Relaxed structures: CaCu2SiS4

A uniaxial stress strained CaCu2SiS4 along [100]. Positive strain is tensile. Indices refer to the conventional cell of the ordered crystal (I-42m). The atoms and the rest of the lattice relaxed, so that the only stress is the imposed one.

CaCu2SiS4 (I-42m), relaxed in optPBE-vdW (VASP):
{"group": "I-42m", "cell": {"a": 5.931, "c": 9.215}, "sites": [["Ca", "2a", 0, 0, 0], ["Cu", "4d", 0, 0.5, 0.25], ["S", "8i", 0.2072, 0.2072, 0.363], ["Si", "2b", 0, 0, 0.5]]}

CaCu2SiS4 (I-42m), relaxed in BLYP (VASP) (doubtful: it relaxed to a cell whose proportions differ from the given one's by over 8%):
{"group": "I-42m", "cell": {"a": 5.887, "c": 9.876}, "sites": [["Ca", "2a", 0, 0, 0], ["Cu", "4d", 0, 0.5, 0.25], ["S", "8i", 0.2083, 0.2083, 0.3678], ["Si", "2b", 0, 0, 0.5]]}

CaCu2SiS4 (I-42m), relaxed in r2SCAN+D3(BJ) (our DFT code):
{"group": "I-42m", "cell": {"a": 5.89, "c": 8.818}, "sites": [["Ca", "2a", 0, 0, 0], ["Cu", "4d", 0, 0.5, 0.25], ["S", "8i", 0.2063, 0.2063, 0.3596], ["Si", "2b", 0, 0, 0.5]]}

CaCu2SiS4 (I-42m), relaxed in HSE06 (our DFT code):
{"group": "I-42m", "cell": {"a": 5.89, "c": 9.223}, "sites": [["Ca", "2a", 0, 0, 0], ["Cu", "4d", 0, 0.5, 0.25], ["S", "8i", 0.206, 0.206, 0.364], ["Si", "2b", 0, 0, 0.5]]}

CaCu2SiS4 (I-42m), relaxed in LDA (CP2K):
{"group": "I-42m", "cell": {"a": 5.759, "c": 9.033}, "sites": [["Ca", "2a", 0, 0, 0], ["Cu", "4d", 0, 0.5, 0.25], ["S", "8i", 0.2079, 0.2079, 0.3597], ["Si", "2b", 0, 0, 0.5]]}

CaCu2SiS4 (I-42m), -0.8% uniaxial strain along [100], relaxed in r2SCAN (our DFT code):
{"group": "I222", "cell": {"a": 5.828, "b": 5.884, "c": 9.14}, "sites": [["Ca", "2a", 0, 0, 0], ["Cu", "4j", 0, 0.5, 0.251], ["S", "8k", 0.207, 0.2063, 0.3618], ["Si", "2c", 0, 0, 0.5]]}

CaCu2SiS4 (I-42m), -0.8% uniaxial strain along [100], relaxed in PBEsol (our DFT code):
{"group": "I222", "cell": {"a": 5.762, "b": 5.82, "c": 9.135}, "sites": [["Ca", "2a", 0, 0, 0], ["Cu", "4j", 0, 0.5, 0.2512], ["S", "8k", 0.2087, 0.2079, 0.3603], ["Si", "2c", 0, 0, 0.5]]}

CaCu2SiS4 (I-42m), -0.8% uniaxial strain along [100], relaxed in BLYP (VASP):
{"group": "I222", "cell": {"a": 5.839, "b": 5.904, "c": 9.917}, "sites": [["Ca", "2a", 0, 0, 0], ["Cu", "4j", 0, 0.5, 0.2509], ["S", "8k", 0.2088, 0.208, 0.3679], ["Si", "2c", 0, 0, 0.5]]}

CaCu2SiS4 (I-42m), -0.8% uniaxial strain along [100], relaxed in HSE06 (our DFT code):
{"group": "I222", "cell": {"a": 5.843, "b": 5.897, "c": 9.287}, "sites": [["Ca", "2a", 0, 0, 0], ["Cu", "4j", 0, 0.5, 0.2508], ["S", "8k", 0.2065, 0.2059, 0.3644], ["Si", "2c", 0, 0, 0.5]]}

CaCu2SiS4 (I-42m), -0.8% uniaxial strain along [100], relaxed in LDA (CP2K):
{"group": "I222", "cell": {"a": 5.715, "b": 5.773, "c": 9.081}, "sites": [["Ca", "2a", 0, 0, 0], ["Cu", "4j", 0, 0.5, 0.2513], ["S", "8k", 0.2085, 0.2076, 0.36], ["Si", "2c", 0, 0, 0.5]]}

CaCu2SiS4 (I-42m), +0.8% uniaxial strain along [100], relaxed in r2SCAN (our DFT code):
{"group": "I222", "cell": {"a": 5.871, "b": 5.922, "c": 9.008}, "sites": [["Ca", "2a", 0, 0, 0], ["Cu", "4j", 0, 0.5, 0.2509], ["S", "8k", 0.2065, 0.2058, 0.6391], ["Si", "2c", 0, 0, 0.5]]}

CaCu2SiS4 (I-42m), +0.8% uniaxial strain along [100], relaxed in PBEsol (our DFT code):
{"group": "I222", "cell": {"a": 5.798, "b": 5.855, "c": 9.017}, "sites": [["Ca", "2a", 0, 0, 0], ["Cu", "4j", 0, 0.5, 0.2512], ["S", "8k", 0.2083, 0.2076, 0.6405], ["Si", "2c", 0, 0, 0.5]]}

CaCu2SiS4 (I-42m), +0.8% uniaxial strain along [100], relaxed in BLYP (VASP):
{"group": "I222", "cell": {"a": 5.87, "b": 5.934, "c": 9.836}, "sites": [["Ca", "2a", 0, 0, 0], ["Cu", "4j", 0, 0.5, 0.2509], ["S", "8k", 0.2085, 0.2078, 0.6324], ["Si", "2c", 0, 0, 0.5]]}

CaCu2SiS4 (I-42m), +0.8% uniaxial strain along [100], relaxed in HSE06 (our DFT code):
{"group": "I222", "cell": {"a": 5.884, "b": 5.937, "c": 9.155}, "sites": [["Ca", "2a", 0, 0, 0], ["Cu", "4j", 0, 0.5, 0.2508], ["S", "8k", 0.206, 0.2054, 0.6364], ["Si", "2c", 0, 0, 0.5]]}

CaCu2SiS4 (I-42m), +0.8% uniaxial strain along [100], relaxed in LDA (CP2K):
{"group": "I222", "cell": {"a": 5.744, "b": 5.807, "c": 8.978}, "sites": [["Ca", "2a", 0, 0, 0], ["Cu", "4j", 0, 0.5, 0.2515], ["S", "8k", 0.2082, 0.2072, 0.6407], ["Si", "2c", 0, 0, 0.5]]}

CaCu2SiS4 (I-42m), +1.6% uniaxial strain along [100], relaxed in r2SCAN (our DFT code):
{"group": "I222", "cell": {"a": 5.867, "b": 5.969, "c": 8.938}, "sites": [["Ca", "2a", 0, 0, 0], ["Cu", "4j", 0, 0.5, 0.2518], ["S", "8k", 0.2065, 0.2052, 0.6396], ["Si", "2c", 0, 0, 0.5]]}

CaCu2SiS4 (I-42m), +1.6% uniaxial strain along [100], relaxed in PBEsol (our DFT code):
{"group": "I222", "cell": {"a": 5.789, "b": 5.901, "c": 8.954}, "sites": [["Ca", "2a", 0, 0, 0], ["Cu", "4j", 0, 0.5, 0.2522], ["S", "8k", 0.2084, 0.207, 0.6409], ["Si", "2c", 0, 0, 0.5]]}

CaCu2SiS4 (I-42m), +1.6% uniaxial strain along [100], relaxed in optPBE-vdW (VASP):
{"group": "I222", "cell": {"a": 5.916, "b": 6.026, "c": 9.081}, "sites": [["Ca", "2a", 0, 0, 0], ["Cu", "4j", 0, 0.5, 0.2526], ["S", "8k", 0.2075, 0.2059, 0.6379], ["Si", "2c", 0, 0, 0.5]]}

CaCu2SiS4 (I-42m), +1.6% uniaxial strain along [100], relaxed in BLYP (VASP):
{"group": "I222", "cell": {"a": 5.853, "b": 5.981, "c": 9.796}, "sites": [["Ca", "2a", 0, 0, 0], ["Cu", "4j", 0, 0.5, 0.2517], ["S", "8k", 0.2088, 0.2073, 0.6326], ["Si", "2c", 0, 0, 0.5]]}

CaCu2SiS4 (I-42m), +1.6% uniaxial strain along [100], relaxed in HSE06 (our DFT code):
{"group": "I222", "cell": {"a": 5.88, "b": 5.984, "c": 9.084}, "sites": [["Ca", "2a", 0, 0, 0], ["Cu", "4j", 0, 0.5, 0.2515], ["S", "8k", 0.2061, 0.2049, 0.6369], ["Si", "2c", 0, 0, 0.5]]}

CaCu2SiS4 (I-42m), +1.6% uniaxial strain along [100], relaxed in LDA (CP2K):
{"group": "I222", "cell": {"a": 5.731, "b": 5.853, "c": 8.924}, "sites": [["Ca", "2a", 0, 0, 0], ["Cu", "4j", 0, 0.5, 0.2528], ["S", "8k", 0.2084, 0.2066, 0.641], ["Si", "2c", 0, 0, 0.5]]}

CaCu2SiS4 (I-42m), +1.6% uniaxial strain along [100], other dimensions held, relaxed in r2SCAN (our DFT code):
{"group": "I222", "cell": {"a": 5.875, "b": 5.969, "c": 9.079}, "sites": [["Ca", "2a", 0, 0, 0], ["Cu", "4j", 0, 0.5, 0.2514], ["S", "8k", 0.2064, 0.2052, 0.6386], ["Si", "2c", 0, 0, 0.5]]}

CaCu2SiS4 (I-42m), +1.6% uniaxial strain along [100], other dimensions held, relaxed in PBEsol (our DFT code):
{"group": "I222", "cell": {"a": 5.809, "b": 5.901, "c": 9.077}, "sites": [["Ca", "2a", 0, 0, 0], ["Cu", "4j", 0, 0.5, 0.2517], ["S", "8k", 0.2081, 0.207, 0.6402], ["Si", "2c", 0, 0, 0.5]]}

CaCu2SiS4 (I-42m), +1.6% uniaxial strain along [100], other dimensions held, relaxed in BLYP (VASP):
{"group": "I222", "cell": {"a": 5.887, "b": 5.981, "c": 9.878}, "sites": [["Ca", "2a", 0, 0, 0], ["Cu", "4j", 0, 0.5, 0.251], ["S", "8k", 0.2083, 0.2073, 0.6321], ["Si", "2c", 0, 0, 0.5]]}

CaCu2SiS4 (I-42m), +1.6% uniaxial strain along [100], other dimensions held, relaxed in HSE06 (our DFT code):
{"group": "I222", "cell": {"a": 5.89, "b": 5.984, "c": 9.223}, "sites": [["Ca", "2a", 0, 0, 0], ["Cu", "4j", 0, 0.5, 0.2511], ["S", "8k", 0.2059, 0.2048, 0.6359], ["Si", "2c", 0, 0, 0.5]]}

CaCu2SiS4 (I-42m), +1.6% uniaxial strain along [100], other dimensions held, relaxed in LDA (CP2K):
{"group": "I222", "cell": {"a": 5.761, "b": 5.853, "c": 9.027}, "sites": [["Ca", "2a", 0, 0, 0], ["Cu", "4j", 0, 0.5, 0.2519], ["S", "8k", 0.208, 0.2067, 0.6405], ["Si", "2c", 0, 0, 0.5]]}
